Relaxed structures: SiO2

In SiO2, one O atom in 24 (site 2 of 2) was replaced by F or As. All runs used one cell of 36 atoms, in which the atoms and the lattice relaxed.

F substituting for O (site 2 of 2) in SiO2 (P6322), 1 in 24, relaxed in PBE:
{"group": "P321", "cell": {"a": 8.838, "c": 8.785}, "sites": [["F", "1a", 0, 0, 0], ["O", "2d", "1/3", "2/3", 0.9952], ["O", "3f", 0, 0.3706, 0.5], ["O", "6g", 0.0545, 0.195, 0.2804], ["O", "6g", 0.1391, 0.5266, 0.2393], ["O", "6g", 0.1937, 0.4723, 0.7502], ["Si", "2c", 0, 0, 0.2195], ["Si", "2d", "1/3", "2/3", 0.1789], ["Si", "2d", "1/3", "2/3", 0.8116], ["Si", "6g", 0.0001, 0.3427, 0.3178]]}

As substituting for O (site 2 of 2) in SiO2 (P6322), 1 in 24, spin-polarized, relaxed in PBE:
{"group": "P321", "cell": {"a": 8.792, "c": 8.898}, "sites": [["As", "1a", 0, 0, 0], ["O", "2d", "1/3", "2/3", 0.9913], ["O", "3f", 0, 0.4029, 0.5], ["O", "6g", 0.0492, 0.193, 0.3181], ["O", "6g", 0.141, 0.5191, 0.2323], ["O", "6g", 0.1941, 0.4712, 0.7481], ["Si", "2c", 0, 0, 0.2555], ["Si", "2d", "1/3", "2/3", 0.1727], ["Si", "2d", "1/3", "2/3", 0.8099], ["Si", "6g", 0.0008, 0.349, 0.6749]]}
